Tetragonal Sn3Cd3Se5Te from first principles

Sn3Cd3Se5Te was modelled from Sn3Ge3Se5Te (P4mm; itself made from GeSe by substitution) by replacing Ge by Cd.

Structure relaxed by r2SCAN in the program VASP. Relaxed separately: PBEsol (VASP) and the machine-learned potential PET-OMAD-S.

Computing times, on virtual CPUs of a shared Intel Xeon server
Method | k-points | One run
r2SCAN (VASP) | 8×8×2 | not given
r2SCAN (GPAW) | 8×8×2 | 4 min on 8 CPUs
PBEsol (VASP) | 8×8×2 | not given
HSE06 (VASP) | 8×8×2 | not given
PET-OMAD-S | n/a | under 1 s on 1 CPU
One run is the wall time to compute the 12-atom cell from scratch, at fixed geometry with those k-points, plus any analysis of its bands, orbitals and charges, which differs between methods. HSE06 (VASP) takes its exact exchange from every second k-point along each axis.

The density of states is a broadened average over interpolated bands, and can be 20% or more from the value at the Fermi level itself.

The crystal is tetragonal (P4mm). Its primitive cell in extended XYZ format, in Å:
12
Lattice="-4.1918 0 0 0 -4.1918 0 0 0 17.9045" pbc="T T T"
Cd -2.096 -2.096 3.308
Cd 0 0 6.113
Cd -2.096 -2.096 8.902
Se -2.096 -2.096 6.146
Se 0 0 8.88
Se -2.096 -2.096 11.715
Se 0 0 14.864
Se -2.096 -2.096 17.807
Sn 0 0 17.81
Sn 0 0 11.742
Sn -2.096 -2.096 14.931
Te 0 0 3.114

Formation energy (eV/atom): r2SCAN gives −0.478, PBEsol gives −0.415, PET-OMAD-S gives −0.415
Volume per atom (Å³): r2SCAN gives 26.22, PBEsol gives 25.22, PET-OMAD-S gives 25.14
Density of states within 0.4 eV of E_F (states/eV per atom): r2SCAN gives 0.15, PBEsol gives 0.20

It has no band gap in r2SCAN, and the states at the Fermi level are mainly Se p and Sn s. It has none in HSE06 either.

At 0 K, PET-OMAD-S finds a vibration that is very soft or unstable.